NaInSiF6 (P312)

This crystal was derived from NaInTiF6 (P312) by replacing Ti by Sn, then replacing Sn by Si.

How was it computed?
Our DFT code relaxed the cell in r2SCAN, with our DFT code's soft PAW datasets, plane waves to 500 eV, Gaussian smearing of 0.02 eV. That geometry also served for the hybrid HSE06 (our DFT code). A copy was also relaxed with PBEsol (our DFT code).

Computing times, on virtual CPUs of a shared Intel Xeon server
Method | k-points | One run
r2SCAN (our DFT code) | 5×5×5 | 59 s on 1 CPU
PBEsol (our DFT code) | 5×5×5 | 26 s on 1 CPU
rSCAN (GPAW) | 5×5×5 | not given
mTASK (VASP) | 5×5×5 | not given
HSE06 (our DFT code) | 3×3×3 | 77 s on 1 CPU
r2SCAN0+SOC (our DFT code) | 3×3×3 | 8.2 min on 2 CPUs
HSE06+BSE (VASP) | 6×6×5 | not given
One run is the wall time to compute the 9-atom cell from scratch, at fixed geometry with those k-points, plus any analysis of its bands, orbitals and charges, which differs between methods. The time of a method with +BSE in its name includes its semilocal bands and screening, but not the run whose gap it borrows.

Where are the atoms?
data_NaInSiF6
_symmetry_space_group_name_H-M 'P312'
_symmetry_Int_Tables_number 149
_cell_length_a 5.485
_cell_length_b 5.485
_cell_length_c 5.573
_cell_angle_alpha 90
_cell_angle_beta 90
_cell_angle_gamma 120
loop_
_atom_site_label
_atom_site_fract_x
_atom_site_fract_y
_atom_site_fract_z
F1 0.4096 0.3265 0.175
Na1 0 0 0
Si1 0.6667 0.3333 0
In1 0.3333 0.6667 0.5

What does the calculation predict?
Property | Method and value
Band gap (eV) | r2SCAN gives 4.59, HSE06 gives 5.30, PBEsol gives 4.35
Formation energy (eV/atom) | r2SCAN gives −3.017, PBEsol gives −2.812
Volume per atom (Å³) | r2SCAN gives 16.14, PBEsol gives 16.19
Bulk modulus (GPa) | PBEsol gives 27
Harmonic-mean electron mass (m_e) | r2SCAN gives 0.915, PBEsol gives 0.910
Harmonic-mean hole mass (m_e) | r2SCAN gives 1.64, PBEsol gives 1.50

In r2SCAN the gap is indirect; the valence edge is mainly In s and F p. Local-orbital LDA in the program SIESTA disagrees on the volume per atom, giving 14.61 Å³. mTASK in the program VASP disagrees on the band gap, giving 6.76 eV. Excitons were added by the Bethe-Salpeter equation (HSE06+BSE, in VASP), on PBEsol bands moved rigidly to the gap of HSE06. In tests, such excitons' binding energies lay up to 35% above those of published calculations. The ions are held still. In a polar crystal their screening weakens the real binding, at times severalfold if it is well under 1 eV. The equation's k-mesh and limited bands can put its refractive index 5% off, or 10% near the absorption edge. HSE06's gap is often 1 to 3 eV too narrow in a wide-gap crystal, and about 1 eV in a thin film, which puts the excitons too low by as much, and an index up to 15% too high. In HSE06+BSE, the lowest direct exciton's binding energy is 1.38 eV, the lowest bright exciton's energy is 4.09 eV and the mean refractive index at 589 nm is 1.71. The binding energy counts from the smallest direct gap, and that exciton is bright.

What is known of its stability?
At 0 K, r2SCAN finds no imaginary vibration at the zone centre, though the machine-learned potential PET-MAD-S 1.6 finds it unstable, with imaginary vibration in a supercell of 72 atoms (down to 28i cm⁻¹).